Relaxed structures: La4BiAs2Te

One point defect at a time was put into La4BiAs2Te: As vacancy (site 1 of 2); Bi-on-Te antisite; Bi vacancy. The perfect cell has 32 atoms. Its lattice was held, and the atoms relaxed.

La4BiAs2Te (P2/m), relaxed in r2SCAN+D3(BJ)-ATM:
{"group": "P2/m", "cell": {"a": 7.741, "b": 4.474, "c": 7.852, "beta": 109.19}, "sites": [["As", "1f", 0, 0.5, 0.5], ["As", "1g", 0.5, 0, 0.5], ["Bi", "1a", 0, 0, 0], ["La", "2m", 0.2408, 0, 0.727], ["La", "2n", 0.2558, 0.5, 0.271], ["Te", "1e", 0.5, 0.5, 0]]}

A neutral As vacancy (site 1 of 2) in La4BiAs2Te (P2/m), 32-atom cell, relaxed in r2SCAN:
{"group": "C2/m", "cell": {"a": 15.549, "b": 17.971, "c": 9.072, "beta": 124.84}, "sites": [["As", "2c", 0, 0, 0.5], ["As", "4h", 0, 0.2506, 0.5], ["As", "8j", 0.2494, 0.3752, 0.4999], ["Bi", "8j", 0.2479, 0.3757, 0.9967], ["La", "4i", 0.2422, 0, 0.7283], ["La", "4i", 0.2482, 0.5, 0.7326], ["La", "8j", 0.0064, 0.1246, 0.2736], ["La", "8j", 0.0085, 0.3713, 0.2694], ["La", "8j", 0.2414, 0.25, 0.728], ["Te", "2a", 0, 0, 0], ["Te", "2b", 0, 0.5, 0], ["Te", "4g", 0, 0.2496, 0]]}

A neutral As vacancy (site 1 of 2) in La4BiAs2Te (P2/m), 32-atom cell, relaxed in PBEsol:
{"group": "C2/m", "cell": {"a": 15.307, "b": 17.7, "c": 8.94, "beta": 124.78}, "sites": [["As", "2c", 0, 0, 0.5], ["As", "4h", 0, 0.2507, 0.5], ["As", "8j", 0.2495, 0.3752, 0.5001], ["Bi", "8j", 0.248, 0.3757, 0.9969], ["La", "4i", 0.2425, 0, 0.728], ["La", "4i", 0.2485, 0.5, 0.7324], ["La", "8j", 0.0066, 0.1246, 0.2729], ["La", "8j", 0.0088, 0.3715, 0.2693], ["La", "8j", 0.2418, 0.25, 0.7278], ["Te", "2a", 0, 0, 0], ["Te", "2b", 0, 0.5, 0], ["Te", "4g", 0, 0.25, 0]]}

A neutral Bi-on-Te antisite in La4BiAs2Te (P2/m), 32-atom cell, relaxed in r2SCAN:
{"group": "C2/m", "cell": {"a": 15.549, "b": 17.971, "c": 9.072, "beta": 124.84}, "sites": [["As", "2c", 0, 0, 0.5], ["As", "2d", 0, 0.5, 0.5], ["As", "4h", 0, 0.2505, 0.5], ["As", "8j", 0.2493, 0.3746, 0.4984], ["Bi", "2a", 0, 0, 0], ["Bi", "8j", 0.2492, 0.3748, 0.0001], ["La", "4i", 0.2422, 0, 0.7288], ["La", "4i", 0.2439, 0.5, 0.7311], ["La", "8j", 0.0065, 0.1244, 0.2709], ["La", "8j", 0.0068, 0.3752, 0.273], ["La", "8j", 0.2423, 0.2501, 0.7293], ["Te", "2b", 0, 0.5, 0], ["Te", "4g", 0, 0.2505, 0]]}

A neutral Bi-on-Te antisite in La4BiAs2Te (P2/m), 32-atom cell, relaxed in PBEsol:
{"group": "C2/m", "cell": {"a": 15.307, "b": 17.7, "c": 8.94, "beta": 124.78}, "sites": [["As", "2c", 0, 0, 0.5], ["As", "2d", 0, 0.5, 0.5], ["As", "4h", 0, 0.2506, 0.5], ["As", "8j", 0.2494, 0.3746, 0.4986], ["Bi", "2a", 0, 0, 0], ["Bi", "8j", 0.2494, 0.3749, 0.0002], ["La", "4i", 0.2426, 0, 0.7286], ["La", "4i", 0.2433, 0.5, 0.7298], ["La", "8j", 0.0069, 0.1249, 0.2714], ["La", "8j", 0.007, 0.3752, 0.2721], ["La", "8j", 0.2429, 0.2502, 0.7293], ["Te", "2b", 0, 0.5, 0], ["Te", "4g", 0, 0.2504, 0]]}

A neutral Bi vacancy in La4BiAs2Te (P2/m), 32-atom cell, relaxed in r2SCAN:
{"group": "C2/m", "cell": {"a": 15.549, "b": 17.971, "c": 9.072, "beta": 124.84}, "sites": [["As", "2c", 0, 0, 0.5], ["As", "2d", 0, 0.5, 0.5], ["As", "4h", 0, 0.2468, 0.5], ["As", "8j", 0.2497, 0.1247, 0.4985], ["Bi", "2b", 0, 0.5, 0], ["Bi", "4g", 0, 0.2474, 0], ["La", "4i", 0.2392, 0.5, 0.7212], ["La", "4i", 0.243, 0, 0.7257], ["La", "8j", 0.0071, 0.3744, 0.2704], ["La", "8j", 0.009, 0.125, 0.2744], ["La", "8j", 0.2436, 0.2501, 0.7273], ["Te", "8j", 0.2482, 0.124, 0.9999]]}

A neutral Bi vacancy in La4BiAs2Te (P2/m), 32-atom cell, relaxed in PBEsol:
{"group": "C2/m", "cell": {"a": 15.307, "b": 17.7, "c": 8.94, "beta": 124.78}, "sites": [["As", "2c", 0, 0, 0.5], ["As", "2d", 0, 0.5, 0.5], ["As", "4h", 0, 0.2467, 0.5], ["As", "8j", 0.2495, 0.1246, 0.4984], ["Bi", "2b", 0, 0.5, 0], ["Bi", "4g", 0, 0.2475, 0], ["La", "4i", 0.2385, 0.5, 0.7214], ["La", "4i", 0.2428, 0, 0.7268], ["La", "8j", 0.0068, 0.3744, 0.2709], ["La", "8j", 0.0086, 0.1252, 0.2748], ["La", "8j", 0.2434, 0.2501, 0.7279], ["Te", "8j", 0.2484, 0.1241, 0.9999]]}

A neutral Bi vacancy in La4BiAs2Te (P2/m), 32-atom cell, relaxed in r2SCAN+D3(BJ)-ATM:
{"group": "C2/m", "cell": {"a": 15.482, "b": 17.894, "c": 9.035, "beta": 124.83}, "sites": [["As", "2c", 0, 0, 0.5], ["As", "2d", 0, 0.5, 0.5], ["As", "4h", 0, 0.2466, 0.5], ["As", "8j", 0.2497, 0.1247, 0.4985], ["Bi", "2b", 0, 0.5, 0], ["Bi", "4g", 0, 0.2475, 0], ["La", "4i", 0.2398, 0.5, 0.722], ["La", "4i", 0.2431, 0, 0.7259], ["La", "8j", 0.007, 0.3743, 0.2705], ["La", "8j", 0.0089, 0.1246, 0.2736], ["La", "8j", 0.2435, 0.25, 0.7273], ["Te", "8j", 0.2483, 0.124, 0.9999]]}
